Relaxed structures: LiBeP

Films of LiBeP with (100) faces were cut to different thicknesses. Each has the bulk's composition, and bare surfaces. The in-plane lattice was held at the bulk's, and all atoms relaxed.

The (100) surface of LiBeP (P4/nmm), 3.6 Å film, relaxed in PBE (VASP):
6
Lattice="3.6054 0 0 0 5.9943 0 0 0 14.8022" pbc="T T F"
Li 1.803 2.238 6.588
P 1.803 4.656 6.575
Be 0 5.721 6.822
Be 1.803 0.273 7.98
P 0 1.338 8.227
Li 0 3.756 8.214

The (100) surface of LiBeP (P4/nmm), 5.4 Å film, relaxed in PBE (VASP):
9
Lattice="3.6054 0 0 0 5.9943 0 0 0 16.6045" pbc="T T F"
P 1.803 4.806 6.381
Li 1.803 2.212 6.647
Be 0 5.782 6.731
P 0 1.362 8.302
Li 0 3.872 8.302
Be 1.803 5.932 8.302
Be 0 5.782 9.873
Li 1.803 2.212 9.957
P 1.803 4.806 10.223

The (100) surface of LiBeP (P4/nmm), 7.2 Å film, relaxed in PBE (VASP):
12
Lattice="3.6054 0 0 0 5.9943 0 0 0 18.4067" pbc="T T F"
P 1.803 4.674 6.482
Li 1.803 2.151 6.643
Be 0 5.693 6.744
P 0 1.293 8.229
Be 1.803 5.948 8.283
Li 0 3.837 8.361
Li 1.803 2.157 10.046
Be 0 0.046 10.124
P 1.803 4.701 10.177
Be 1.803 0.301 11.663
Li 0 3.843 11.764
P 0 1.32 11.925

The (100) surface of LiBeP (P4/nmm), 9.0 Å film, relaxed in PBE (VASP):
15
Lattice="3.6054 0 0 0 5.9943 0 0 0 20.2089" pbc="T T F"
P 1.803 4.758 6.434
Li 1.803 2.211 6.646
Be 0 5.761 6.745
P 0 1.346 8.265
Li 0 3.878 8.331
Be 1.803 5.981 8.27
Be 0 0.021 10.104
Li 1.803 2.118 10.104
P 1.803 4.738 10.104
P 0 1.346 11.944
Li 0 3.878 11.878
Be 1.803 5.981 11.939
Be 0 5.761 13.464
Li 1.803 2.211 13.563
P 1.803 4.758 13.775
